Magnetic moments of Cd2NiWO6 (R-3)

The starting structure is that of Mn2FeWO6 (R3), with Fe replaced by Ni, and Mn replaced by Cd.

Method
VASP relaxed the atoms and the lattice in PBE+U, with PBE PAW potentials (O, Ni_pv, Cd, W_sv), a 520 eV cutoff, Gaussian smearing of 0.05 eV, U = 6.2 eV on Ni d, U = 6.2 eV on W d and 5×5×5 k-points along the computed cell's own vectors. r2SCAN was run once at that geometry, with no U, from the same starting spins. The spins are collinear and spin–orbit coupling is left out, so no moment has an orbital part. An atom's moment is the part within a sphere round it, so the atoms' moments needn't add up to the cell's. In a test, such moments on V to Ni lay typically 0.2 to 0.4 μB from measured ordered moments. In a test, a search of spin orders like the one below ended with antiparallel spins for three in four known antiferromagnets, and with parallel ones for seven in eight ferromagnets.

Computing times, on virtual CPUs of a shared Intel Xeon server
Method | k-points | Work | Runs | Total CPU time
PBE+U (VASP) | 5×5×5 | 1 cell of 20 atoms, relaxed | 8 | 2.5 h
r2SCAN (VASP) | 5×5×5 | 1 cell of 20 atoms, fixed geometry | 1 | 54 min
A total includes any relaxation, mostly from another method's geometry, and further runs for band edges, spin states, other properties or references, whose cells and meshes can differ.

The PBE+U formation energy is against the pure elements, each relaxed by the same method but with no U on Ni or W. It includes the fitted corrections of Wang et al. (2021) that the Materials Project uses: −0.687 eV for each O, −2.541 eV for each Ni and −4.438 eV for each W. In a test on known compounds, such values lay typically 0.05 eV per atom from measured enthalpies, and over 0.18 in one case of ten. It doesn't show whether the crystal is stable against other compounds.

Results
Net spin moment of the 20-atom cell: PBE+U gives 0.00 μB, r2SCAN gives 0.00 μB
Formation energy: PBE+U gives −1.698 eV/atom
Volume: PBE+U gives 12.03 Å³ per atom

In PBE+U the state given has antiparallel spins that cancel, and a gap at the computed k-points. Its spins started with sizes of 3 μB on Ni. The cell was doubled to hold this order. The crystal was first relaxed from a start with parallel spins, and two other patterns of signs were then tried at that geometry. The lower lay 4 meV per atom of Ni below the first state, so it was relaxed in its turn and is the one given. The first had parallel spins, with a net moment of 4.00 μB for this cell. So small a difference leaves the true order open. The relaxation kept the symmetry of the atoms and their starting spins. Any distortions of under 0.02 Å were then averaged out. The crystal started in the space group R3 and ended in R-3. That change may belong to this one state at 0 K, and need not be seen in a sample.

Structure
The crystal is trigonal (R-3). Its 20-atom cell in POSCAR format:
Cd2NiWO6
1.0
2.7482 -4.76 0
2.7482 4.76 0
0 3.1733 9.193
O Ni Cd W
12 2 4 2
Direct
0.2866 0.1411 0.6285
0.8589 0.5171 0.6285
0.4829 0.7134 0.6285
0.6447 0.9793 0.8823
0.0207 0.783 0.8823
0.217 0.3553 0.8823
0.7866 0.6411 0.1285
0.3589 0.0171 0.1285
0.9829 0.2134 0.1285
0.1447 0.4793 0.3823
0.5207 0.283 0.3823
0.717 0.8553 0.3823
0.2518 0.7482 0.7554
0.7518 0.2482 0.2554
0.121 0.879 0.363
0.3826 0.6174 0.1479
0.621 0.379 0.863
0.8826 0.1174 0.6479
0.0018 0.9982 0.0054
0.5018 0.4982 0.5054

Spin moments in μB, in the same order of atoms:
PBE+U: 0.02 0.02 0.02 0.02 0.02 0.02 −0.02 −0.02 −0.02 −0.02 −0.02 −0.02 1.80 −1.80 0.00 0.00 0.00 0.00 0.00 0.00
r2SCAN: 0.03 0.03 0.03 0.03 0.03 0.03 −0.03 −0.03 −0.03 −0.03 −0.03 −0.03 1.69 −1.69 0.00 0.00 0.00 0.00 0.00 0.00